Relaxed structures: Mg5ZnO6

Hydrostatic pressure was applied to Mg5ZnO6. The atoms and the lattice relaxed at each pressure.

Mg5ZnO6 (Cmmm), relaxed in PBEsol+D3(BJ) (SIESTA):
{"group": "Cmmm", "cell": {"a": 4.208, "b": 12.619, "c": 4.207}, "sites": [["Mg", "2a", 0, 0, 0], ["Mg", "4i", 0, 0.3336, 0], ["Mg", "4j", 0, 0.1656, 0.5], ["O", "2b", 0, 0.5, 0], ["O", "2d", 0, 0, 0.5], ["O", "4i", 0, 0.1661, 0], ["O", "4j", 0, 0.3317, 0.5], ["Zn", "2c", 0, 0.5, 0.5]]}

Mg5ZnO6 (Cmmm), at 4 GPa, relaxed in PBEsol (VASP):
{"group": "Cmmm", "cell": {"a": 4.189, "b": 12.569, "c": 4.188}, "sites": [["Mg", "2a", 0, 0, 0], ["Mg", "4i", 0, 0.3334, 0], ["Mg", "4j", 0, 0.1657, 0.5], ["O", "2b", 0, 0.5, 0], ["O", "2d", 0, 0, 0.5], ["O", "4i", 0, 0.1659, 0], ["O", "4j", 0, 0.3309, 0.5], ["Zn", "2c", 0, 0.5, 0.5]]}

Mg5ZnO6 (Cmmm), at 4 GPa, relaxed in PBEsol+D3(BJ) (SIESTA):
{"group": "Cmmm", "cell": {"a": 4.175, "b": 12.521, "c": 4.175}, "sites": [["Mg", "2a", 0, 0, 0], ["Mg", "4i", 0, 0.3335, 0], ["Mg", "4j", 0, 0.1656, 0.5], ["O", "2b", 0, 0.5, 0], ["O", "2d", 0, 0, 0.5], ["O", "4i", 0, 0.166, 0], ["O", "4j", 0, 0.3314, 0.5], ["Zn", "2c", 0, 0.5, 0.5]]}

Mg5ZnO6 (Cmmm), at 8 GPa, relaxed in PBEsol (VASP):
{"group": "Cmmm", "cell": {"a": 4.16, "b": 12.482, "c": 4.159}, "sites": [["Mg", "2a", 0, 0, 0], ["Mg", "4i", 0, 0.3333, 0], ["Mg", "4j", 0, 0.1657, 0.5], ["O", "2b", 0, 0.5, 0], ["O", "2d", 0, 0, 0.5], ["O", "4i", 0, 0.1659, 0], ["O", "4j", 0, 0.3308, 0.5], ["Zn", "2c", 0, 0.5, 0.5]]}

Mg5ZnO6 (Cmmm), at 8 GPa, relaxed in PBEsol+D3(BJ) (SIESTA):
{"group": "Cmmm", "cell": {"a": 4.143, "b": 12.431, "c": 4.142}, "sites": [["Mg", "2a", 0, 0, 0], ["Mg", "4i", 0, 0.3335, 0], ["Mg", "4j", 0, 0.1656, 0.5], ["O", "2b", 0, 0.5, 0], ["O", "2d", 0, 0, 0.5], ["O", "4i", 0, 0.166, 0], ["O", "4j", 0, 0.3313, 0.5], ["Zn", "2c", 0, 0.5, 0.5]]}

Mg5ZnO6 (Cmmm), at 12 GPa, relaxed in PBEsol (VASP):
{"group": "Cmmm", "cell": {"a": 4.133, "b": 12.402, "c": 4.132}, "sites": [["Mg", "2a", 0, 0, 0], ["Mg", "4i", 0, 0.3333, 0], ["Mg", "4j", 0, 0.1657, 0.5], ["O", "2b", 0, 0.5, 0], ["O", "2d", 0, 0, 0.5], ["O", "4i", 0, 0.1659, 0], ["O", "4j", 0, 0.3307, 0.5], ["Zn", "2c", 0, 0.5, 0.5]]}

Mg5ZnO6 (Cmmm), at 12 GPa, relaxed in PBEsol+D3(BJ) (SIESTA):
{"group": "Cmmm", "cell": {"a": 4.116, "b": 12.351, "c": 4.116}, "sites": [["Mg", "2a", 0, 0, 0], ["Mg", "4i", 0, 0.3334, 0], ["Mg", "4j", 0, 0.1657, 0.5], ["O", "2b", 0, 0.5, 0], ["O", "2d", 0, 0, 0.5], ["O", "4i", 0, 0.1661, 0], ["O", "4j", 0, 0.3312, 0.5], ["Zn", "2c", 0, 0.5, 0.5]]}
